Relaxed structures from a DFT study of vanadium (V, which isn't a vacancy) on Sn's site in SnO (P4/nmm)

They can include metastable forms and reference structures, such as a clean host or a free molecule. Learned potentials proposed many of the starting structures, and made any amorphous part.

A periodic cell (O24Sn23V, charge +3), relaxed in r2SCAN+rVV10:
48
Lattice="7.5891 -3.7946 4.7668 3.7946 7.5891 -4.7668 -3.7946 7.5891 4.7668" pbc="T T T"
Sn 6.599 6.633 -1.159
Sn 2.851 6.677 -1.165
Sn 2.866 10.392 -1.171
Sn 2.87 2.88 -1.143
O 2.744 0.949 0.044
O 4.703 2.821 0.018
O 8.549 2.888 0.008
O 6.612 4.727 0.013
O 2.828 4.755 -0.021
O 4.715 6.637 0.012
O 8.536 6.603 -0.029
O 0.949 6.677 -0.011
O 2.856 8.534 0.012
O 6.637 8.513 0.007
O 0.959 10.41 -0.009
O 4.735 10.423 0.018
O 0.956 2.772 0.091
V 0.928 0.942 0.55
Sn 0.953 8.541 1.137
Sn 4.762 0.963 1.202
Sn 0.963 4.8 1.162
Sn 4.725 4.756 1.16
Sn 8.487 4.755 1.183
Sn 4.744 8.527 1.155
Sn 0.989 12.281 1.168
Sn 6.614 -0.901 3.616
Sn 2.829 2.832 3.612
Sn 6.623 2.863 3.616
Sn -0.901 6.615 3.618
Sn 6.627 6.632 3.634
Sn 2.871 6.67 3.649
Sn 2.834 10.425 3.637
Sn 6.611 10.379 3.629
O -0.952 4.733 4.734
O 6.734 -2.841 4.835
O 6.685 0.952 4.764
O 4.734 2.827 4.771
O 6.63 4.744 4.77
O 2.849 4.758 4.752
O 0.938 6.688 4.774
O 4.751 6.672 4.809
O 6.688 8.535 4.789
O 2.876 8.566 4.825
O -2.836 6.712 4.863
Sn 4.737 0.932 5.91
Sn 0.962 4.734 5.905
Sn 4.741 4.736 5.926
Sn 4.765 8.565 5.951

A periodic cell (O24Sn23V, charge +3, atomic moments summing to 1.7 μB), relaxed in r2SCAN+rVV10:
48
Lattice="7.5891 -3.7946 4.7668 3.7946 7.5891 -4.7668 -3.7946 7.5891 4.7668" pbc="T T T"
Sn 2.854 10.401 -1.152
Sn 2.895 2.869 -1.129
Sn 2.848 6.658 -1.147
Sn 6.611 6.651 -1.143
O 0.948 2.772 0.015
O 4.732 2.843 0.041
O 8.523 2.858 0.001
O 2.84 4.739 -0.004
O 6.633 4.731 0.003
O 10.456 4.742 0.042
O 4.723 6.638 0.026
O 8.516 6.636 0.005
O 0.948 6.658 0.004
O 2.852 8.527 0.025
O 6.638 8.542 0.016
O 0.954 10.412 0.01
O 4.727 10.427 0.017
O 2.828 0.958 0.074
V 0.931 0.934 0.551
Sn 0.971 12.311 1.141
Sn 4.758 0.966 1.206
Sn 8.515 4.749 1.17
Sn 0.954 4.766 1.153
Sn 4.752 4.759 1.171
Sn 0.959 8.533 1.152
Sn 4.745 8.537 1.167
Sn 6.578 -0.91 3.613
Sn 2.831 2.842 3.609
Sn 6.638 2.857 3.628
Sn -0.87 6.635 3.632
Sn 6.639 6.623 3.634
Sn 2.821 10.423 3.646
Sn 6.572 10.396 3.597
Sn 2.85 6.655 3.65
O -0.948 4.745 4.733
O 6.672 0.948 4.761
O 4.74 2.851 4.76
O 6.655 4.737 4.782
O 2.849 4.751 4.763
O -2.845 6.719 4.772
O 0.954 6.67 4.813
O 4.745 6.655 4.783
O 2.857 8.545 4.806
O 6.674 8.541 4.76
Sn 4.736 0.961 5.92
Sn 0.957 4.722 5.926
Sn 4.748 4.74 5.927
Sn 4.758 8.547 5.926

A periodic cell (O24Sn23V, charge +1, atomic moments summing to 1.7 μB), relaxed in r2SCAN+rVV10:
48
Lattice="7.5891 -3.7946 4.7668 3.7946 7.5891 -4.7668 -3.7946 7.5891 4.7668" pbc="T T T"
Sn 2.858 2.845 -1.146
Sn 2.875 6.692 -1.146
Sn 6.591 6.66 -1.125
Sn 2.865 10.393 -1.134
O 4.72 2.822 0.008
O 8.55 2.873 0.001
O 6.613 4.748 0.008
O 2.837 4.756 -0.05
O 0.97 6.665 -0.028
O 0.954 10.417 -0.009
O 4.738 10.432 0.046
O 2.787 0.945 0.066
O 0.959 2.788 0.052
O 4.723 6.643 0.06
O 2.858 8.543 0.06
O 6.626 8.523 0.051
V 0.95 0.956 0.731
Sn 0.967 4.778 1.138
Sn 4.762 0.953 1.187
Sn 4.723 4.737 1.161
Sn 8.518 4.752 1.167
Sn 0.932 8.535 1.165
Sn 4.742 8.541 1.224
Sn 0.956 12.314 1.153
Sn 6.633 -0.935 3.621
Sn 2.806 2.801 3.618
Sn 6.645 2.854 3.596
Sn -0.932 6.64 3.628
Sn 6.637 6.625 3.612
Sn 2.859 6.662 3.62
Sn 2.839 10.431 3.627
Sn 6.628 10.426 3.627
O 4.732 -0.955 4.735
O 4.722 2.82 4.723
O -0.955 4.733 4.742
O 2.836 4.731 4.718
O 6.702 -2.832 4.818
O 6.679 0.953 4.753
O 6.626 4.727 4.76
O -2.847 6.709 4.819
O 0.95 6.669 4.766
O 4.752 6.652 4.783
O 6.669 8.539 4.75
O 2.866 8.555 4.806
Sn 4.753 0.953 5.899
Sn 4.729 4.724 5.896
Sn 0.964 4.751 5.905
Sn 4.766 8.548 5.923

A periodic cell (O24Sn23V, charge -1, atomic moments summing to 3 μB), relaxed in r2SCAN+rVV10:
48
Lattice="7.5891 -3.7946 4.7668 3.7946 7.5891 -4.7668 -3.7946 7.5891 4.7668" pbc="T T T"
Sn 2.864 6.672 -1.192
Sn 6.621 6.673 -1.201
Sn 2.867 10.407 -1.194
Sn 2.842 2.851 -1.132
O 2.881 0.948 0.023
O 8.522 2.841 0.043
O 0.96 2.878 0.022
O 4.746 2.858 0.022
O 2.87 4.756 0.005
O 6.64 4.754 -0.008
O 0.944 6.652 0.008
O 4.745 6.657 -0.013
O 2.839 8.543 0.004
O 0.942 10.44 0.002
O 0.955 14.189 0.028
O 10.408 4.738 0.052
V 0.96 0.949 0.842
Sn 4.717 0.956 1.183
Sn 0.967 4.734 1.157
Sn 4.763 4.769 1.155
Sn 8.54 4.767 1.174
Sn 0.947 8.543 1.159
Sn 4.752 8.544 1.154
Sn 0.974 12.343 1.17
Sn 2.811 2.799 3.535
Sn 6.645 -0.963 3.639
Sn 6.65 2.84 3.607
Sn -0.951 6.636 3.634
Sn 2.829 6.645 3.618
Sn 6.637 6.656 3.634
Sn 2.843 10.436 3.637
Sn 6.634 10.432 3.663
O 4.745 2.842 4.742
O 2.841 4.731 4.731
O 4.746 -0.928 4.777
O 2.849 0.951 4.762
O 6.647 0.951 4.772
O 0.955 2.832 4.751
O -0.918 4.734 4.778
O 6.63 4.747 4.767
O 0.954 6.639 4.791
O 4.723 6.636 4.781
O 2.837 8.54 4.784
O 6.617 8.536 4.816
Sn 4.739 0.969 5.916
Sn 0.973 4.724 5.918
Sn 4.716 4.719 5.908
Sn 4.716 8.526 5.964

A periodic cell (O24Sn23V, atomic moments summing to 2.5 μB), relaxed in r2SCAN+rVV10:
48
Lattice="7.5891 -3.7946 4.7668 3.7946 7.5891 -4.7668 -3.7946 7.5891 4.7668" pbc="T T T"
Sn 2.884 2.826 -1.128
Sn 2.855 6.67 -1.146
Sn 6.603 6.675 -1.144
Sn 2.851 10.421 -1.149
O 2.906 0.941 0.046
O 0.963 2.775 -0.01
O 4.764 2.849 0.028
O 8.504 2.848 0.04
O 2.849 4.734 -0.014
O 6.628 4.771 -0.007
O 0.964 6.639 0.013
O 4.722 6.652 0.035
O 2.839 8.549 0.023
O 6.619 8.55 0.041
O 0.949 10.448 0.007
O 4.728 10.437 0.024
O 10.38 4.746 0.058
V 0.951 0.944 0.707
Sn 0.963 4.724 1.143
Sn 0.957 12.358 1.144
Sn 4.752 0.942 1.18
Sn 4.748 4.751 1.159
Sn 8.52 4.768 1.174
Sn 0.942 8.541 1.16
Sn 4.731 8.549 1.192
Sn 6.609 -0.967 3.633
Sn 2.813 2.81 3.6
Sn 6.664 2.839 3.603
Sn 2.854 6.638 3.617
Sn 6.646 6.649 3.623
Sn -0.906 6.656 3.636
Sn 2.843 10.438 3.635
Sn 6.589 10.449 3.649
O 4.748 2.826 4.723
O 2.851 4.714 4.745
O -2.847 6.706 4.743
O 4.713 -0.914 4.762
O 6.671 0.931 4.76
O 6.647 4.74 4.756
O -0.946 4.755 4.763
O 0.982 6.628 4.784
O 4.746 6.634 4.778
O 2.852 8.53 4.771
O 6.639 8.557 4.78
Sn 4.748 0.969 5.915
Sn 0.963 4.738 5.924
Sn 4.745 4.718 5.902
Sn 4.732 8.528 5.938

A periodic cell (O24Sn23V, charge +2, atomic moments summing to 0.9 μB), relaxed in r2SCAN+rVV10:
48
Lattice="7.5891 -3.7946 4.7668 3.7946 7.5891 -4.7668 -3.7946 7.5891 4.7668" pbc="T T T"
Sn 2.858 2.857 -1.15
Sn 2.862 6.678 -1.147
Sn 6.6 6.666 -1.135
Sn 2.869 10.401 -1.15
O 2.802 0.951 0.049
O 0.962 2.784 0.035
O 4.726 2.837 0.006
O 8.535 2.867 -0.006
O 2.838 4.749 -0.042
O 6.621 4.749 -0.012
O 4.721 6.642 0.042
O 0.962 6.666 -0.022
O 2.855 8.54 0.032
O 6.628 8.533 0.049
O 0.955 10.413 -0.02
O 4.73 10.431 0.043
V 0.935 0.929 0.673
Sn 0.967 4.772 1.139
Sn 8.522 4.761 1.148
Sn 0.946 8.536 1.142
Sn 0.971 12.309 1.131
Sn 4.75 0.964 1.183
Sn 4.736 4.747 1.152
Sn 4.737 8.538 1.198
Sn 6.631 -0.922 3.608
Sn 2.812 2.814 3.622
Sn 6.643 2.852 3.596
Sn -0.906 6.64 3.614
Sn 6.632 6.626 3.617
Sn 2.85 6.654 3.633
Sn 2.831 10.43 3.626
Sn 6.603 10.407 3.609
O 4.732 -0.944 4.734
O 6.689 0.95 4.749
O 4.734 2.826 4.735
O -0.947 4.74 4.719
O 2.84 4.734 4.741
O 6.684 -2.84 4.798
O 6.638 4.732 4.762
O -2.845 6.71 4.788
O 0.948 6.673 4.776
O 4.74 6.65 4.781
O 6.665 8.537 4.757
O 2.863 8.551 4.795
Sn 4.754 0.955 5.909
Sn 0.955 4.744 5.914
Sn 4.74 4.726 5.907
Sn 4.755 8.546 5.921

A periodic cell (O50Sn49V, charge +1, atomic moments summing to 1.7 μB), relaxed in r2SCAN+rVV10:
100
Lattice="0 -11.3837 4.7668 -7.5891 3.7946 9.5336 -11.3837 3.7946 -4.7668" pbc="T T T"
Sn -12.321 -0.945 -1.16
Sn -8.55 -0.946 -1.152
Sn -12.305 2.886 -1.143
Sn -8.575 2.895 -1.141
O -10.431 -4.817 0.044
O -12.311 -2.862 -0.017
O -8.562 -2.861 -0.003
O -4.75 -2.843 0.024
O -6.671 -0.957 0.016
O -10.438 -0.948 0.011
O -2.851 -0.933 -0.008
O -12.323 0.979 -0.038
O -8.56 0.983 -0.04
O -4.769 0.952 0.012
O -14.22 2.86 -0.036
O -10.439 2.869 0.041
V -10.432 -6.645 0.732
Sn -14.215 0.962 1.136
Sn -10.442 0.955 1.149
Sn -6.676 0.969 1.136
Sn -6.624 -6.639 1.175
Sn -6.655 -2.851 1.163
Sn -10.441 -2.842 1.163
Sn -2.839 -2.841 1.158
Sn -2.868 0.947 1.165
Sn -14.249 4.74 1.155
Sn -4.75 -8.543 3.608
Sn -0.956 -8.542 3.627
Sn -12.3 -4.786 3.629
Sn -8.574 -4.78 3.627
Sn -4.726 -4.747 3.603
Sn -12.336 -0.951 3.609
Sn -4.754 -0.952 3.6
Sn -8.544 -0.949 3.608
Sn -16.133 2.83 3.626
Sn -12.344 2.857 3.628
Sn -8.546 2.853 3.618
O -6.665 -8.516 4.733
O -14.213 -4.769 4.73
O -6.648 -4.761 4.718
O -12.323 -2.878 4.733
O -8.553 -2.875 4.733
O -0.883 -10.44 4.825
O -2.84 -8.568 4.757
O -12.332 -6.645 4.825
O -8.55 -6.633 4.822
O -4.72 -6.645 4.759
O -10.439 -4.763 4.813
O -2.821 -4.747 4.767
O -4.734 -2.851 4.757
O -14.218 -0.967 4.772
O -6.65 -0.961 4.761
O -10.441 -0.948 4.76
O -16.121 0.93 4.77
O -8.544 0.949 4.76
O -4.756 0.938 4.755
O -12.343 0.951 4.765
O -6.641 2.842 4.757
O -14.245 2.855 4.79
O -10.446 2.852 4.773
O -16.148 4.755 4.762
O -12.348 4.755 4.794
O -18.022 6.706 4.813
Sn -6.63 -6.637 5.915
Sn -2.834 -6.647 5.908
Sn -14.216 -2.873 5.899
Sn -6.65 -2.866 5.892
Sn -10.438 -2.845 5.915
Sn -14.23 0.935 5.921
Sn -10.44 0.949 5.908
Sn -6.649 0.946 5.909
Sn -18.023 4.733 5.932
Sn -14.242 4.751 5.926
Sn -10.438 -6.639 5.996
Sn -4.749 -8.548 8.365
Sn -16.113 -4.752 8.393
Sn -8.536 -4.758 8.389
Sn -4.734 -4.756 8.379
Sn -12.318 -4.74 8.393
Sn -8.527 -0.962 8.389
Sn -16.113 -0.944 8.394
Sn -12.318 -0.95 8.389
Sn -12.356 2.844 8.39
Sn -8.547 2.836 8.398
O -4.731 -6.661 9.526
O -6.63 -4.76 9.528
O -14.235 -4.717 9.535
O -8.534 -2.859 9.538
O -14.232 -0.967 9.535
O -8.519 0.96 9.534
O -8.54 -6.645 9.554
O -10.431 -4.749 9.553
O -16.186 -2.848 9.588
O -12.317 -2.841 9.557
O -6.638 -0.96 9.56
O -10.42 -0.937 9.551
Sn -6.63 -6.654 10.686
Sn -10.435 -6.644 10.702
Sn -6.636 -2.869 10.684
Sn -10.419 -2.85 10.698

A periodic cell (O50Sn49V, atomic moments summing to 2.5 μB), relaxed in r2SCAN+rVV10:
100
Lattice="0 -11.3837 4.7668 -7.5891 3.7946 9.5336 -11.3837 3.7946 -4.7668" pbc="T T T"
Sn -12.321 -0.956 -1.155
Sn -8.553 -0.957 -1.152
Sn -12.312 2.874 -1.164
Sn -8.573 2.876 -1.161
O -10.432 -4.808 -0.012
O -12.32 -2.868 -0.003
O -8.555 -2.865 0.002
O -4.749 -2.841 0.027
O -10.438 -0.96 0.018
O -6.667 -0.952 0.007
O -2.867 -0.953 0.017
O -12.321 0.963 -0.025
O -8.557 0.963 -0.025
O -4.761 0.953 0.005
O -14.222 2.852 -0.031
O -10.442 2.858 0.024
V -10.429 -6.645 0.719
Sn -14.22 0.959 1.133
Sn -6.664 0.964 1.138
Sn -14.239 4.741 1.146
Sn -6.642 -6.644 1.168
Sn -10.438 -2.874 1.158
Sn -6.65 -2.843 1.165
Sn -2.845 -2.841 1.165
Sn -10.44 0.95 1.152
Sn -2.854 0.955 1.173
Sn -0.979 -8.558 3.624
Sn -4.751 -8.536 3.615
Sn -12.313 -4.768 3.604
Sn -8.574 -4.767 3.604
Sn -4.742 -4.74 3.61
Sn -12.337 -0.949 3.605
Sn -8.545 -0.949 3.604
Sn -4.754 -0.949 3.609
Sn -12.335 2.849 3.621
Sn -8.541 2.85 3.617
Sn -16.138 2.851 3.621
O -6.663 -8.523 4.743
O -14.221 -4.754 4.741
O -6.662 -4.745 4.733
O -12.329 -2.859 4.745
O -8.557 -2.859 4.745
O -1.001 -10.436 4.811
O -2.867 -8.528 4.776
O -12.334 -6.64 4.79
O -8.554 -6.636 4.789
O -4.746 -6.629 4.765
O -10.445 -4.751 4.794
O -2.828 -4.746 4.761
O -4.744 -2.848 4.766
O -14.225 -0.951 4.767
O -6.654 -0.953 4.766
O -10.441 -0.945 4.759
O -8.539 0.948 4.761
O -4.753 0.945 4.758
O -16.131 0.95 4.77
O -12.337 0.95 4.765
O -10.435 2.841 4.769
O -6.641 2.848 4.764
O -14.241 2.854 4.768
O -12.329 4.733 4.784
O -16.139 4.761 4.769
O -18.023 6.698 4.752
Sn -6.647 -6.632 5.907
Sn -2.848 -6.636 5.919
Sn -14.222 -2.858 5.905
Sn -6.656 -2.856 5.901
Sn -10.443 -2.841 5.916
Sn -14.231 0.948 5.919
Sn -10.437 0.947 5.917
Sn -6.646 0.951 5.92
Sn -14.23 4.739 5.929
Sn -18.021 4.77 5.929
Sn -10.443 -6.639 5.956
Sn -4.746 -8.54 8.368
Sn -16.094 -4.734 8.387
Sn -12.324 -4.747 8.398
Sn -8.542 -4.744 8.393
Sn -4.742 -4.74 8.383
Sn -16.097 -0.961 8.393
Sn -12.331 -0.94 8.398
Sn -8.529 -0.939 8.392
Sn -12.347 2.845 8.399
Sn -8.57 2.859 8.393
O -8.539 -6.642 9.546
O -4.738 -6.645 9.528
O -14.209 -4.759 9.547
O -6.639 -4.746 9.534
O -12.328 -2.841 9.539
O -8.537 -2.842 9.537
O -10.426 -0.933 9.541
O -8.525 0.971 9.542
O -10.435 -4.744 9.553
O -16.071 -2.852 9.563
O -14.217 -0.938 9.553
O -6.641 -0.939 9.561
Sn -10.434 -6.648 10.698
Sn -6.633 -6.643 10.688
Sn -10.434 -2.84 10.691
Sn -6.642 -2.85 10.697

A periodic cell (O24Sn23V, charge +1, net moment 2 μB), relaxed in HSE06:
48
Lattice="7.5891 -3.7946 4.7668 3.7946 7.5891 -4.7668 -3.7946 7.5891 4.7668" pbc="T T T"
Sn 2.859 2.848 -1.138
Sn 2.878 6.693 -1.121
Sn 6.591 6.664 -1.106
Sn 2.868 10.396 -1.113
O 2.839 4.758 -0.054
O 0.964 2.781 0.049
O 4.722 2.822 0
O 8.552 2.877 0.009
O 6.61 4.757 0.004
O 0.975 6.663 -0.029
O 0.955 10.414 -0.014
O 2.777 0.942 0.053
O 4.724 6.646 0.073
O 2.862 8.547 0.066
O 6.625 8.525 0.06
O 4.739 10.437 0.056
V 0.952 0.953 0.689
Sn 4.722 4.733 1.148
Sn 0.969 4.773 1.124
Sn 8.518 4.759 1.15
Sn 0.956 12.312 1.135
Sn 4.76 0.953 1.161
Sn 0.933 8.534 1.15
Sn 4.743 8.546 1.221
Sn 6.634 -0.934 3.636
Sn 2.805 2.803 3.64
Sn 6.644 2.849 3.604
Sn -0.933 6.633 3.637
Sn 6.632 6.624 3.628
Sn 2.858 6.66 3.631
Sn 2.845 10.433 3.64
Sn 6.625 10.427 3.644
O 4.728 -0.949 4.73
O 4.718 2.814 4.721
O -0.955 4.731 4.74
O 2.833 4.725 4.717
O 6.71 -2.83 4.82
O 6.681 0.951 4.755
O 6.623 4.722 4.76
O 4.748 6.648 4.787
O -2.848 6.711 4.817
O 0.949 6.668 4.761
O 6.666 8.54 4.753
O 2.87 8.556 4.804
Sn 4.753 0.954 5.894
Sn 4.728 4.724 5.885
Sn 0.961 4.756 5.896
Sn 4.763 8.544 5.916

A periodic cell (O24Sn23V, net moment 3 μB), relaxed in HSE06:
48
Lattice="7.5891 -3.7946 4.7668 3.7946 7.5891 -4.7668 -3.7946 7.5891 4.7668" pbc="T T T"
Sn 2.889 2.832 -1.123
Sn 2.856 6.662 -1.126
Sn 6.612 6.677 -1.118
Sn 2.844 10.428 -1.129
O 2.933 0.941 0.027
O 0.97 2.811 -0.024
O 8.5 2.845 0.047
O 4.772 2.858 0.03
O 2.859 4.742 -0.016
O 10.357 4.75 0.048
O 6.633 4.78 -0.012
O 0.969 6.637 0.004
O 4.726 6.657 0.041
O 2.839 8.549 0.019
O 0.946 10.448 0.006
O 4.725 10.438 0.022
O 6.616 8.556 0.051
V 0.958 0.948 0.643
Sn 0.967 4.727 1.127
Sn 4.752 4.751 1.145
Sn 0.942 8.539 1.145
Sn 0.954 12.357 1.133
Sn 4.756 0.942 1.162
Sn 8.521 4.767 1.162
Sn 4.727 8.555 1.183
Sn 6.613 -0.958 3.644
Sn 2.82 2.816 3.627
Sn 6.657 2.835 3.619
Sn -0.909 6.646 3.642
Sn 2.849 6.63 3.636
Sn 6.636 6.647 3.643
Sn 2.845 10.437 3.65
Sn 6.593 10.447 3.663
O 4.744 2.824 4.732
O -2.847 6.673 4.737
O 4.709 -0.905 4.768
O 6.668 0.936 4.769
O -0.948 4.746 4.762
O 2.851 4.703 4.75
O 6.643 4.736 4.761
O 0.981 6.617 4.788
O 4.74 6.629 4.787
O 2.85 8.524 4.769
O 6.631 8.554 4.786
Sn 4.748 0.968 5.909
Sn 0.958 4.737 5.912
Sn 4.744 4.719 5.895
Sn 4.727 8.528 5.924

A periodic cell (O24Sn23V, charge -1, net moment 4 μB), relaxed in HSE06:
48
Lattice="7.5891 -3.7946 4.7668 3.7946 7.5891 -4.7668 -3.7946 7.5891 4.7668" pbc="T T T"
Sn 2.866 6.669 -1.17
Sn 6.624 6.67 -1.18
Sn 2.867 10.415 -1.172
Sn 2.852 2.86 -1.112
O 0.959 2.9 0.004
O 4.756 2.863 0.031
O 10.391 4.737 0.023
O 2.872 4.765 0.016
O 6.647 4.755 0.001
O 0.945 6.651 0.003
O 4.749 6.656 -0.01
O 2.839 8.544 0
O 0.941 10.444 0
O 2.878 12.316 0.023
O 0.954 14.168 0.006
O 8.517 2.834 0.05
V 0.962 0.948 0.746
Sn 0.961 4.739 1.14
Sn 4.763 4.767 1.146
Sn 0.944 8.544 1.136
Sn 4.752 8.545 1.135
Sn 4.715 0.951 1.159
Sn 8.548 4.764 1.155
Sn 0.969 12.341 1.153
Sn 2.813 2.802 3.56
Sn 6.641 2.844 3.63
Sn 2.834 6.639 3.641
Sn 6.636 -0.95 3.658
Sn -0.941 6.626 3.656
Sn 6.631 6.655 3.652
Sn 2.847 10.438 3.658
Sn 6.625 10.421 3.679
O 2.844 4.729 4.742
O 4.74 -0.923 4.783
O 2.851 0.953 4.76
O 6.637 0.962 4.78
O 0.957 2.834 4.753
O 4.742 2.843 4.753
O 6.628 4.751 4.77
O 0.963 6.627 4.797
O 4.723 6.634 4.79
O -0.893 8.539 4.762
O 2.834 8.535 4.785
O 6.61 8.527 4.822
Sn 4.738 0.965 5.91
Sn 0.972 4.723 5.913
Sn 4.718 4.721 5.899
Sn 4.716 8.527 5.948

A periodic cell (O24Sn23V, charge +1, net moment 2 μB), relaxed in DD-RSH-CAM:
48
Lattice="7.5891 -3.7946 4.7668 3.7946 7.5891 -4.7668 -3.7946 7.5891 4.7668" pbc="T T T"
Sn 2.863 2.853 -1.123
Sn 2.877 6.691 -1.099
Sn 6.592 6.666 -1.085
Sn 2.868 10.397 -1.092
O 2.842 4.76 -0.05
O 2.781 0.943 0.039
O 0.966 2.785 0.04
O 4.723 2.824 0
O 8.551 2.877 0.013
O 6.611 4.761 0.002
O 0.978 6.661 -0.027
O 0.957 10.415 -0.014
O 4.725 6.647 0.075
O 2.863 8.547 0.066
O 6.625 8.526 0.064
O 4.739 10.437 0.059
V 0.954 0.953 0.67
Sn 4.756 0.953 1.141
Sn 4.727 4.735 1.132
Sn 0.969 4.769 1.107
Sn 8.521 4.76 1.134
Sn 0.934 8.534 1.133
Sn 0.957 12.315 1.12
Sn 4.741 8.546 1.208
Sn 6.645 2.848 3.62
Sn 6.632 6.626 3.646
Sn 2.856 6.658 3.646
Sn 6.632 -0.932 3.651
Sn 2.803 2.802 3.661
Sn -0.931 6.63 3.651
Sn 2.845 10.433 3.657
Sn 6.623 10.424 3.665
O 4.726 -0.946 4.732
O 4.714 2.814 4.718
O -0.953 4.728 4.742
O 2.831 4.721 4.717
O 6.708 -2.83 4.813
O 6.68 0.95 4.756
O 6.623 4.722 4.759
O 4.746 6.647 4.785
O -2.847 6.706 4.811
O 0.948 6.666 4.76
O 6.663 8.54 4.759
O 2.867 8.555 4.801
Sn 4.753 0.956 5.878
Sn 4.729 4.724 5.866
Sn 0.963 4.755 5.88
Sn 4.757 8.541 5.9

A periodic cell (O24Sn23V, net moment 3 μB), relaxed in DD-RSH-CAM:
48
Lattice="7.5891 -3.7946 4.7668 3.7946 7.5891 -4.7668 -3.7946 7.5891 4.7668" pbc="T T T"
Sn 2.892 2.836 -1.107
Sn 2.86 6.663 -1.102
Sn 6.617 6.679 -1.093
Sn 2.845 10.426 -1.107
O 0.97 2.833 -0.039
O 8.499 2.843 0.048
O 4.774 2.86 0.031
O 2.863 4.749 -0.016
O 10.346 4.749 0.038
O 6.635 4.785 -0.013
O 0.972 6.635 -0.002
O 4.73 6.658 0.045
O 2.841 8.549 0.025
O 0.948 10.448 0.002
O 4.727 10.438 0.027
O 6.619 8.559 0.057
V 0.958 0.949 0.624
Sn 4.754 0.941 1.141
Sn 0.964 4.725 1.108
Sn 4.755 4.751 1.125
Sn 8.524 4.766 1.144
Sn 0.94 8.537 1.126
Sn 0.953 12.358 1.113
Sn 4.73 8.555 1.168
Sn 6.654 2.835 3.637
Sn 6.61 -0.954 3.658
Sn 2.82 2.816 3.65
Sn -0.909 6.641 3.66
Sn 2.846 6.629 3.654
Sn 6.634 6.646 3.662
Sn 2.845 10.437 3.672
Sn 6.591 10.442 3.679
O 4.739 2.825 4.734
O 2.85 4.699 4.749
O -2.848 6.652 4.727
O 4.707 -0.901 4.773
O 6.662 0.939 4.77
O -0.944 4.738 4.762
O 6.641 4.737 4.763
O 0.983 6.611 4.788
O 4.737 6.627 4.787
O -0.851 8.531 4.783
O 2.847 8.522 4.769
O 6.626 8.55 4.788
Sn 4.749 0.97 5.897
Sn 0.959 4.736 5.898
Sn 4.743 4.72 5.88
Sn 4.724 8.528 5.905

A periodic cell (O24Sn23V, charge -1, net moment 4 μB), relaxed in DD-RSH-CAM:
48
Lattice="7.5891 -3.7946 4.7668 3.7946 7.5891 -4.7668 -3.7946 7.5891 4.7668" pbc="T T T"
Sn 2.861 2.871 -1.103
Sn 2.869 6.667 -1.138
Sn 6.624 6.671 -1.149
Sn 2.871 10.418 -1.143
O 0.959 2.922 -0.019
O 4.76 2.867 0.035
O 10.369 4.737 -0.009
O 2.876 4.768 0.025
O 6.65 4.756 0.005
O 0.945 6.652 0
O 4.752 6.656 0.006
O 2.841 8.545 0.01
O 0.941 10.443 -0.004
O 2.88 12.314 0.029
O 0.951 14.147 -0.017
O 8.515 2.829 0.051
V 0.961 0.948 0.676
Sn 4.715 0.949 1.139
Sn 0.958 4.742 1.123
Sn 4.767 4.764 1.139
Sn 8.551 4.763 1.135
Sn 0.941 8.545 1.12
Sn 4.755 8.546 1.134
Sn 0.966 12.338 1.135
Sn 2.815 2.805 3.594
Sn 6.636 2.844 3.645
Sn 6.628 -0.939 3.661
Sn -0.935 6.615 3.662
Sn 2.834 6.635 3.66
Sn 6.626 6.654 3.669
Sn 2.846 10.438 3.678
Sn 6.616 10.41 3.684
O -0.871 8.538 4.734
O 4.739 -0.92 4.784
O 2.852 0.955 4.772
O 6.632 0.966 4.781
O 0.959 2.837 4.769
O 4.741 2.846 4.761
O 2.846 4.73 4.751
O 6.625 4.751 4.771
O 0.965 6.622 4.797
O 4.721 6.633 4.793
O 2.832 8.533 4.785
O 6.604 8.523 4.824
Sn 4.74 0.964 5.901
Sn 0.973 4.728 5.907
Sn 4.719 4.723 5.89
Sn 4.713 8.526 5.934
